Relaxed structures: Bi2O3

Biaxial strain was applied to Bi2O3 in the (100) plane. Positive strain is tensile. The atoms and the rest of the lattice relaxed, so that the only stress is the imposed one.

Bi2O3 (Pccn), relaxed in r2SCAN (VASP):
{"group": "Pccn", "cell": {"a": 5.069, "b": 12.649, "c": 5.587}, "sites": [["Bi", "8e", 0.0393, 0.1261, 0.1822], ["O", "4c", 0.25, 0.25, 0.4826], ["O", "8e", 0.1161, 0.0579, 0.827]]}

Bi2O3 (Pccn), relaxed in PBE+D3 (CP2K):
{"group": "Pccn", "cell": {"a": 4.997, "b": 12.938, "c": 5.761}, "sites": [["Bi", "8e", 0.0401, 0.1251, 0.1785], ["O", "4c", 0.25, 0.25, 0.479], ["O", "8e", 0.0954, 0.0603, 0.8188]]}

Bi2O3 (Pccn), -1% biaxial strain in the (100) plane, relaxed in PBEsol (VASP):
{"group": "Pccn", "cell": {"a": 4.991, "b": 12.511, "c": 5.539}, "sites": [["Bi", "8e", 0.0348, 0.1261, 0.1848], ["O", "4c", 0.25, 0.25, 0.4799], ["O", "8e", 0.1075, 0.0592, 0.8211]]}

Bi2O3 (Pccn), -1% biaxial strain in the (100) plane, relaxed in PBE+D3 (CP2K):
{"group": "Pccn", "cell": {"a": 5.056, "b": 12.81, "c": 5.704}, "sites": [["Bi", "8e", 0.0401, 0.1252, 0.1812], ["O", "4c", 0.25, 0.25, 0.4785], ["O", "8e", 0.096, 0.0603, 0.8164]]}

Bi2O3 (Pccn), -0.5% biaxial strain in the (100) plane, relaxed in PBEsol (VASP):
{"group": "Pccn", "cell": {"a": 4.963, "b": 12.575, "c": 5.567}, "sites": [["Bi", "8e", 0.0348, 0.1261, 0.1833], ["O", "4c", 0.25, 0.25, 0.4799], ["O", "8e", 0.1076, 0.0592, 0.8223]]}

Bi2O3 (Pccn), -0.5% biaxial strain in the (100) plane, relaxed in PBE+D3 (CP2K):
{"group": "Pccn", "cell": {"a": 5.024, "b": 12.874, "c": 5.732}, "sites": [["Bi", "8e", 0.0401, 0.1251, 0.1798], ["O", "4c", 0.25, 0.25, 0.4786], ["O", "8e", 0.0953, 0.0603, 0.8174]]}

Bi2O3 (Pccn), +0.5% biaxial strain in the (100) plane, relaxed in PBEsol (VASP):
{"group": "Pccn", "cell": {"a": 4.908, "b": 12.701, "c": 5.623}, "sites": [["Bi", "8e", 0.0349, 0.126, 0.1805], ["O", "4c", 0.25, 0.25, 0.4801], ["O", "8e", 0.1077, 0.0591, 0.8247]]}

Bi2O3 (Pccn), +0.5% biaxial strain in the (100) plane, relaxed in PBE+D3 (CP2K):
{"group": "Pccn", "cell": {"a": 4.971, "b": 13.004, "c": 5.79}, "sites": [["Bi", "8e", 0.0402, 0.1251, 0.177], ["O", "4c", 0.25, 0.25, 0.479], ["O", "8e", 0.096, 0.0601, 0.8202]]}

Bi2O3 (Pccn), +1% biaxial strain in the (100) plane, relaxed in PBEsol (VASP) (doubtful):
{"group": "Pccn", "cell": {"a": 4.879, "b": 12.764, "c": 5.651}, "sites": [["Bi", "8e", 0.0348, 0.126, 0.179], ["O", "4c", 0.25, 0.25, 0.4802], ["O", "8e", 0.1078, 0.0591, 0.8257]]}

Bi2O3 (Pccn), +1% biaxial strain in the (100) plane, relaxed in r2SCAN (VASP):
{"group": "Pccn", "cell": {"a": 5.011, "b": 12.775, "c": 5.642}, "sites": [["Bi", "8e", 0.0391, 0.126, 0.1793], ["O", "4c", 0.25, 0.25, 0.483], ["O", "8e", 0.1161, 0.058, 0.8288]]}

Bi2O3 (Pccn), +1% biaxial strain in the (100) plane, relaxed in PBE+D3 (CP2K):
{"group": "Pccn", "cell": {"a": 4.948, "b": 13.068, "c": 5.819}, "sites": [["Bi", "8e", 0.0403, 0.1251, 0.1758], ["O", "4c", 0.25, 0.25, 0.4796], ["O", "8e", 0.0969, 0.0599, 0.822]]}

Bi2O3 (Pccn), +1% biaxial strain in the (100) plane, other dimensions held, relaxed in PBEsol (VASP):
{"group": "Pccn", "cell": {"a": 4.934, "b": 12.764, "c": 5.651}, "sites": [["Bi", "8e", 0.037, 0.1259, 0.1793], ["O", "4c", 0.25, 0.25, 0.481], ["O", "8e", 0.111, 0.0586, 0.8272]]}

Bi2O3 (Pccn), +1% biaxial strain in the (100) plane, other dimensions held, relaxed in PBE+D3 (CP2K):
{"group": "Pccn", "cell": {"a": 4.996, "b": 13.068, "c": 5.819}, "sites": [["Bi", "8e", 0.0423, 0.1251, 0.176], ["O", "4c", 0.25, 0.25, 0.4804], ["O", "8e", 0.0987, 0.0598, 0.8226]]}
